Relaxed structures: Ru2AgCu3

A uniaxial stress strained Ru2AgCu3 along [001]. Positive strain is tensile. Indices refer to the conventional cell of the ordered crystal (Amm2). The atoms and the rest of the lattice relaxed, so that the only stress is the imposed one.

Ru2AgCu3 (Amm2), relaxed in r2SCAN+SOC (our DFT code):
{"group": "Amm2", "cell": {"a": 4.459, "b": 2.507, "c": 14.372}, "sites": [["Ag", "2b", 0.5, 0, 0.4488], ["Cu", "2a", 0, 0, 0.2173], ["Cu", "2a", 0, 0, 0.5575], ["Cu", "2b", 0.5, 0, 0.7781], ["Ru", "2a", 0, 0, 0.8771], ["Ru", "2b", 0.5, 0, 0.1213]]}

Ru2AgCu3 (Amm2), relaxed in HISS (our DFT code):
{"group": "Amm2", "cell": {"a": 4.507, "b": 2.454, "c": 14.65}, "sites": [["Ag", "2b", 0.5, 0, 0.55], ["Cu", "2a", 0, 0, 0.4449], ["Cu", "2a", 0, 0, 0.7833], ["Cu", "2b", 0.5, 0, 0.2209], ["Ru", "2a", 0, 0, 0.1225], ["Ru", "2b", 0.5, 0, 0.8785]]}

Ru2AgCu3 (Amm2), relaxed in HSE06 (our DFT code):
{"group": "Amm2", "cell": {"a": 4.497, "b": 2.475, "c": 14.608}, "sites": [["Ag", "2b", 0.5, 0, 0.5501], ["Cu", "2a", 0, 0, 0.4442], ["Cu", "2a", 0, 0, 0.7831], ["Cu", "2b", 0.5, 0, 0.2212], ["Ru", "2a", 0, 0, 0.1231], ["Ru", "2b", 0.5, 0, 0.8783]]}

Ru2AgCu3 (Amm2), relaxed in AM05 (SIESTA):
{"group": "Amm2", "cell": {"a": 4.418, "b": 2.51, "c": 14.227}, "sites": [["Ag", "2b", 0.5, 0, 0.5513], ["Cu", "2a", 0, 0, 0.4431], ["Cu", "2a", 0, 0, 0.7824], ["Cu", "2b", 0.5, 0, 0.2222], ["Ru", "2a", 0, 0, 0.1221], ["Ru", "2b", 0.5, 0, 0.879]]}

Ru2AgCu3 (Amm2), -1.5% uniaxial strain along [001], relaxed in r2SCAN (our DFT code):
{"group": "Amm2", "cell": {"a": 4.486, "b": 2.515, "c": 14.162}, "sites": [["Ag", "2b", 0.5, 0, 0.5524], ["Cu", "2a", 0, 0, 0.4426], ["Cu", "2a", 0, 0, 0.7827], ["Cu", "2b", 0.5, 0, 0.2218], ["Ru", "2a", 0, 0, 0.1215], ["Ru", "2b", 0.5, 0, 0.879]]}

Ru2AgCu3 (Amm2), -1.5% uniaxial strain along [001], relaxed in PBEsol (our DFT code):
{"group": "Amm2", "cell": {"a": 4.461, "b": 2.516, "c": 13.989}, "sites": [["Ag", "2b", 0.5, 0, 0.5533], ["Cu", "2a", 0, 0, 0.4425], ["Cu", "2a", 0, 0, 0.782], ["Cu", "2b", 0.5, 0, 0.2222], ["Ru", "2a", 0, 0, 0.12], ["Ru", "2b", 0.5, 0, 0.88]]}

Ru2AgCu3 (Amm2), -1.5% uniaxial strain along [001], relaxed in r2SCAN+SOC (our DFT code):
{"group": "Amm2", "cell": {"a": 4.486, "b": 2.516, "c": 14.157}, "sites": [["Ag", "2b", 0.5, 0, 0.5524], ["Cu", "2a", 0, 0, 0.4426], ["Cu", "2a", 0, 0, 0.7827], ["Cu", "2b", 0.5, 0, 0.2218], ["Ru", "2a", 0, 0, 0.1214], ["Ru", "2b", 0.5, 0, 0.8791]]}

Ru2AgCu3 (Amm2), -1.5% uniaxial strain along [001], relaxed in HISS (our DFT code):
{"group": "Amm2", "cell": {"a": 4.537, "b": 2.461, "c": 14.431}, "sites": [["Ag", "2b", 0.5, 0, 0.4487], ["Cu", "2a", 0, 0, 0.2168], ["Cu", "2a", 0, 0, 0.5555], ["Cu", "2b", 0.5, 0, 0.7792], ["Ru", "2a", 0, 0, 0.8789], ["Ru", "2b", 0.5, 0, 0.121]]}

Ru2AgCu3 (Amm2), -1.5% uniaxial strain along [001], relaxed in HSE06 (our DFT code):
{"group": "Amm2", "cell": {"a": 4.526, "b": 2.482, "c": 14.388}, "sites": [["Ag", "2b", 0.5, 0, 0.5512], ["Cu", "2a", 0, 0, 0.4442], ["Cu", "2a", 0, 0, 0.7831], ["Cu", "2b", 0.5, 0, 0.2211], ["Ru", "2a", 0, 0, 0.1216], ["Ru", "2b", 0.5, 0, 0.8788]]}

Ru2AgCu3 (Amm2), -1.5% uniaxial strain along [001], relaxed in AM05 (SIESTA):
{"group": "Amm2", "cell": {"a": 4.44, "b": 2.521, "c": 14.013}, "sites": [["Ag", "2b", 0.5, 0, 0.5525], ["Cu", "2a", 0, 0, 0.4429], ["Cu", "2a", 0, 0, 0.7822], ["Cu", "2b", 0.5, 0, 0.2222], ["Ru", "2a", 0, 0, 0.1207], ["Ru", "2b", 0.5, 0, 0.8795]]}

Ru2AgCu3 (Amm2), +1.5% uniaxial strain along [001], relaxed in r2SCAN (our DFT code):
{"group": "Amm2", "cell": {"a": 4.429, "b": 2.497, "c": 14.593}, "sites": [["Ag", "2b", 0.5, 0, 0.55], ["Cu", "2a", 0, 0, 0.4421], ["Cu", "2a", 0, 0, 0.7827], ["Cu", "2b", 0.5, 0, 0.2223], ["Ru", "2a", 0, 0, 0.1246], ["Ru", "2b", 0.5, 0, 0.8784]]}

Ru2AgCu3 (Amm2), +1.5% uniaxial strain along [001], relaxed in PBEsol (our DFT code):
{"group": "Amm2", "cell": {"a": 4.407, "b": 2.497, "c": 14.415}, "sites": [["Ag", "2b", 0.5, 0, 0.5508], ["Cu", "2a", 0, 0, 0.4425], ["Cu", "2a", 0, 0, 0.7821], ["Cu", "2b", 0.5, 0, 0.2224], ["Ru", "2a", 0, 0, 0.1229], ["Ru", "2b", 0.5, 0, 0.8792]]}

Ru2AgCu3 (Amm2), +1.5% uniaxial strain along [001], relaxed in r2SCAN+SOC (our DFT code):
{"group": "Amm2", "cell": {"a": 4.429, "b": 2.499, "c": 14.588}, "sites": [["Ag", "2b", 0.5, 0, 0.55], ["Cu", "2a", 0, 0, 0.4421], ["Cu", "2a", 0, 0, 0.7827], ["Cu", "2b", 0.5, 0, 0.2223], ["Ru", "2a", 0, 0, 0.1245], ["Ru", "2b", 0.5, 0, 0.8785]]}

Ru2AgCu3 (Amm2), +1.5% uniaxial strain along [001], relaxed in HISS (our DFT code):
{"group": "Amm2", "cell": {"a": 4.477, "b": 2.449, "c": 14.87}, "sites": [["Ag", "2b", 0.5, 0, 0.5488], ["Cu", "2a", 0, 0, 0.4449], ["Cu", "2a", 0, 0, 0.7832], ["Cu", "2b", 0.5, 0, 0.2211], ["Ru", "2a", 0, 0, 0.1237], ["Ru", "2b", 0.5, 0, 0.8782]]}

Ru2AgCu3 (Amm2), +1.5% uniaxial strain along [001], relaxed in HSE06 (our DFT code):
{"group": "Amm2", "cell": {"a": 4.466, "b": 2.469, "c": 14.826}, "sites": [["Ag", "2b", 0.5, 0, 0.5489], ["Cu", "2a", 0, 0, 0.444], ["Cu", "2a", 0, 0, 0.7831], ["Cu", "2b", 0.5, 0, 0.2216], ["Ru", "2a", 0, 0, 0.1244], ["Ru", "2b", 0.5, 0, 0.8781]]}

Ru2AgCu3 (Amm2), +1.5% uniaxial strain along [001], relaxed in AM05 (SIESTA):
{"group": "Amm2", "cell": {"a": 4.393, "b": 2.501, "c": 14.44}, "sites": [["Ag", "2b", 0.5, 0, 0.5501], ["Cu", "2a", 0, 0, 0.443], ["Cu", "2a", 0, 0, 0.7826], ["Cu", "2b", 0.5, 0, 0.2222], ["Ru", "2a", 0, 0, 0.1234], ["Ru", "2b", 0.5, 0, 0.8786]]}

Ru2AgCu3 (Amm2), +3% uniaxial strain along [001], relaxed in r2SCAN (our DFT code):
{"group": "Amm2", "cell": {"a": 4.397, "b": 2.492, "c": 14.809}, "sites": [["Ag", "2b", 0.5, 0, 0.5488], ["Cu", "2a", 0, 0, 0.4413], ["Cu", "2a", 0, 0, 0.7826], ["Cu", "2b", 0.5, 0, 0.2229], ["Ru", "2a", 0, 0, 0.1261], ["Ru", "2b", 0.5, 0, 0.8783]]}

Ru2AgCu3 (Amm2), +3% uniaxial strain along [001], relaxed in PBEsol (our DFT code):
{"group": "Amm2", "cell": {"a": 4.376, "b": 2.49, "c": 14.628}, "sites": [["Ag", "2b", 0.5, 0, 0.4504], ["Cu", "2a", 0, 0, 0.218], ["Cu", "2a", 0, 0, 0.5579], ["Cu", "2b", 0.5, 0, 0.7771], ["Ru", "2a", 0, 0, 0.8757], ["Ru", "2b", 0.5, 0, 0.121]]}

Ru2AgCu3 (Amm2), +3% uniaxial strain along [001], relaxed in r2SCAN+SOC (our DFT code):
{"group": "Amm2", "cell": {"a": 4.397, "b": 2.493, "c": 14.803}, "sites": [["Ag", "2b", 0.5, 0, 0.5488], ["Cu", "2a", 0, 0, 0.4413], ["Cu", "2a", 0, 0, 0.7826], ["Cu", "2b", 0.5, 0, 0.2229], ["Ru", "2a", 0, 0, 0.126], ["Ru", "2b", 0.5, 0, 0.8783]]}

Ru2AgCu3 (Amm2), +3% uniaxial strain along [001], relaxed in HISS (our DFT code):
{"group": "Amm2", "cell": {"a": 4.446, "b": 2.444, "c": 15.09}, "sites": [["Ag", "2b", 0.5, 0, 0.5477], ["Cu", "2a", 0, 0, 0.4447], ["Cu", "2a", 0, 0, 0.7831], ["Cu", "2b", 0.5, 0, 0.2217], ["Ru", "2a", 0, 0, 0.125], ["Ru", "2b", 0.5, 0, 0.878]]}

Ru2AgCu3 (Amm2), +3% uniaxial strain along [001], relaxed in HSE06 (our DFT code):
{"group": "Amm2", "cell": {"a": 4.434, "b": 2.465, "c": 15.045}, "sites": [["Ag", "2b", 0.5, 0, 0.5478], ["Cu", "2a", 0, 0, 0.4435], ["Cu", "2a", 0, 0, 0.7829], ["Cu", "2b", 0.5, 0, 0.2222], ["Ru", "2a", 0, 0, 0.1257], ["Ru", "2b", 0.5, 0, 0.8779]]}

Ru2AgCu3 (Amm2), +3% uniaxial strain along [001], relaxed in AM05 (SIESTA):
{"group": "Amm2", "cell": {"a": 4.365, "b": 2.494, "c": 14.654}, "sites": [["Ag", "2b", 0.5, 0, 0.5491], ["Cu", "2a", 0, 0, 0.4428], ["Cu", "2a", 0, 0, 0.7825], ["Cu", "2b", 0.5, 0, 0.2224], ["Ru", "2a", 0, 0, 0.1247], ["Ru", "2b", 0.5, 0, 0.8784]]}

Ru2AgCu3 (Amm2), +3% uniaxial strain along [001], other dimensions held, relaxed in r2SCAN (our DFT code):
{"group": "Amm2", "cell": {"a": 4.459, "b": 2.505, "c": 14.809}, "sites": [["Ag", "2b", 0.5, 0, 0.5495], ["Cu", "2a", 0, 0, 0.441], ["Cu", "2a", 0, 0, 0.7826], ["Cu", "2b", 0.5, 0, 0.2228], ["Ru", "2a", 0, 0, 0.1257], ["Ru", "2b", 0.5, 0, 0.8783]]}

Ru2AgCu3 (Amm2), +3% uniaxial strain along [001], other dimensions held, relaxed in PBEsol (our DFT code):
{"group": "Amm2", "cell": {"a": 4.436, "b": 2.506, "c": 14.628}, "sites": [["Ag", "2b", 0.5, 0, 0.5503], ["Cu", "2a", 0, 0, 0.4419], ["Cu", "2a", 0, 0, 0.782], ["Cu", "2b", 0.5, 0, 0.2228], ["Ru", "2a", 0, 0, 0.1239], ["Ru", "2b", 0.5, 0, 0.879]]}

Ru2AgCu3 (Amm2), +3% uniaxial strain along [001], other dimensions held, relaxed in r2SCAN+SOC (our DFT code):
{"group": "Amm2", "cell": {"a": 4.459, "b": 2.507, "c": 14.803}, "sites": [["Ag", "2b", 0.5, 0, 0.5496], ["Cu", "2a", 0, 0, 0.441], ["Cu", "2a", 0, 0, 0.7826], ["Cu", "2b", 0.5, 0, 0.2228], ["Ru", "2a", 0, 0, 0.1256], ["Ru", "2b", 0.5, 0, 0.8784]]}

Ru2AgCu3 (Amm2), +3% uniaxial strain along [001], other dimensions held, relaxed in HISS (our DFT code):
{"group": "Amm2", "cell": {"a": 4.507, "b": 2.454, "c": 15.09}, "sites": [["Ag", "2b", 0.5, 0, 0.5483], ["Cu", "2a", 0, 0, 0.4445], ["Cu", "2a", 0, 0, 0.7831], ["Cu", "2b", 0.5, 0, 0.2215], ["Ru", "2a", 0, 0, 0.1244], ["Ru", "2b", 0.5, 0, 0.8781]]}

Ru2AgCu3 (Amm2), +3% uniaxial strain along [001], other dimensions held, relaxed in HSE06 (our DFT code):
{"group": "Amm2", "cell": {"a": 4.497, "b": 2.475, "c": 15.045}, "sites": [["Ag", "2b", 0.5, 0, 0.4515], ["Cu", "2a", 0, 0, 0.2171], ["Cu", "2a", 0, 0, 0.5566], ["Cu", "2b", 0.5, 0, 0.778], ["Ru", "2a", 0, 0, 0.8748], ["Ru", "2b", 0.5, 0, 0.122]]}

Ru2AgCu3 (Amm2), +3% uniaxial strain along [001], other dimensions held, relaxed in AM05 (SIESTA):
{"group": "Amm2", "cell": {"a": 4.418, "b": 2.51, "c": 14.654}, "sites": [["Ag", "2b", 0.5, 0, 0.5496], ["Cu", "2a", 0, 0, 0.4428], ["Cu", "2a", 0, 0, 0.7824], ["Cu", "2b", 0.5, 0, 0.2224], ["Ru", "2a", 0, 0, 0.1242], ["Ru", "2b", 0.5, 0, 0.8785]]}
